Relaxed structures: LiCrRu2

In LiCrRu2, one Ru atom in 16 was replaced by Mn, Ni or Ir. All runs used one cell of 32 atoms, in which the atoms and the lattice relaxed.

LiCrRu2 (Fm-3m), relaxed in r2SCAN (VASP):
{"group": "Fm-3m", "cell": {"a": 5.782}, "sites": [["Cr", "4a", 0, 0, 0], ["Li", "4b", 0, 0, 0.5], ["Ru", "8c", 0.25, 0.25, 0.25]]}

Mn substituting for Ru in LiCrRu2 (Fm-3m), 1 in 16, spin-polarized, relaxed in PBE (VASP):
{"group": "F-43m", "cell": {"a": 11.65}, "sites": [["Cr", "16e", 0.1225, 0.1225, 0.3775], ["Cr", "16e", 0.1246, 0.1246, 0.8754], ["Li", "16e", 0.1249, 0.1249, 0.1249], ["Li", "16e", 0.1262, 0.1262, 0.6262], ["Mn", "4c", 0.25, 0.25, 0.25], ["Ru", "4a", 0, 0, 0], ["Ru", "4b", 0, 0, 0.5], ["Ru", "4d", 0.25, 0.25, 0.75], ["Ru", "24f", 0, 0, 0.2498], ["Ru", "24g", 0.0039, 0.25, 0.25]]}

Mn substituting for Ru in LiCrRu2 (Fm-3m), 1 in 16, spin-polarized, relaxed in r2SCAN (VASP) (doubtful):
{"group": "F-43m", "cell": {"a": 11.58}, "sites": [["Cr", "16e", 0.1216, 0.1216, 0.6216], ["Cr", "16e", 0.1244, 0.1244, 0.1244], ["Li", "16e", 0.1247, 0.1247, 0.8753], ["Li", "16e", 0.1264, 0.1264, 0.3736], ["Mn", "4d", 0.25, 0.25, 0.75], ["Ru", "4a", 0, 0, 0], ["Ru", "4b", 0, 0, 0.5], ["Ru", "4c", 0.25, 0.25, 0.25], ["Ru", "24f", 0, 0, 0.2498], ["Ru", "24g", 0.0034, 0.25, 0.75]]}

Ni substituting for Ru in LiCrRu2 (Fm-3m), 1 in 16, relaxed in PBE (VASP):
{"group": "F-43m", "cell": {"a": 11.63}, "sites": [["Cr", "16e", 0.1228, 0.1228, 0.6228], ["Cr", "16e", 0.1244, 0.1244, 0.1244], ["Li", "16e", 0.1261, 0.1261, 0.3739], ["Li", "16e", 0.1278, 0.1278, 0.8722], ["Ni", "4d", 0.25, 0.25, 0.75], ["Ru", "4a", 0, 0, 0], ["Ru", "4b", 0, 0, 0.5], ["Ru", "4c", 0.25, 0.25, 0.25], ["Ru", "24f", 0, 0, 0.2491], ["Ru", "24g", 0.0026, 0.25, 0.75]]}

Ni substituting for Ru in LiCrRu2 (Fm-3m), 1 in 16, relaxed in r2SCAN (VASP):
{"group": "F-43m", "cell": {"a": 11.541}, "sites": [["Cr", "16e", 0.1257, 0.1257, 0.3743], ["Cr", "16e", 0.1272, 0.1272, 0.8728], ["Li", "16e", 0.1221, 0.1221, 0.1221], ["Li", "16e", 0.1236, 0.1236, 0.6236], ["Ni", "4a", 0, 0, 0], ["Ru", "4b", 0, 0, 0.5], ["Ru", "4c", 0.25, 0.25, 0.25], ["Ru", "4d", 0.25, 0.25, 0.75], ["Ru", "24f", 0, 0, 0.2468], ["Ru", "24g", 0.0009, 0.25, 0.25]]}

Ir substituting for Ru in LiCrRu2 (Fm-3m), 1 in 16, relaxed in PBE (VASP):
{"group": "F-43m", "cell": {"a": 11.657}, "sites": [["Cr", "16e", 0.1235, 0.1235, 0.6235], ["Cr", "16e", 0.1249, 0.1249, 0.1249], ["Ir", "4d", 0.25, 0.25, 0.75], ["Li", "16e", 0.1253, 0.1253, 0.8747], ["Li", "16e", 0.1254, 0.1254, 0.3746], ["Ru", "4a", 0, 0, 0], ["Ru", "4b", 0, 0, 0.5], ["Ru", "4c", 0.25, 0.25, 0.25], ["Ru", "24f", 0, 0, 0.2501], ["Ru", "24g", 0, 0.25, 0.75]]}

Ir substituting for Ru in LiCrRu2 (Fm-3m), 1 in 16, relaxed in r2SCAN (VASP):
{"group": "F-43m", "cell": {"a": 11.57}, "sites": [["Cr", "16e", 0.1235, 0.1235, 0.6235], ["Cr", "16e", 0.1248, 0.1248, 0.1248], ["Ir", "4d", 0.25, 0.25, 0.75], ["Li", "16e", 0.1253, 0.1253, 0.8747], ["Li", "16e", 0.1255, 0.1255, 0.3745], ["Ru", "4a", 0, 0, 0], ["Ru", "4b", 0, 0, 0.5], ["Ru", "4c", 0.25, 0.25, 0.25], ["Ru", "24f", 0, 0, 0.2502], ["Ru", "24g", 0, 0.25, 0.25]]}
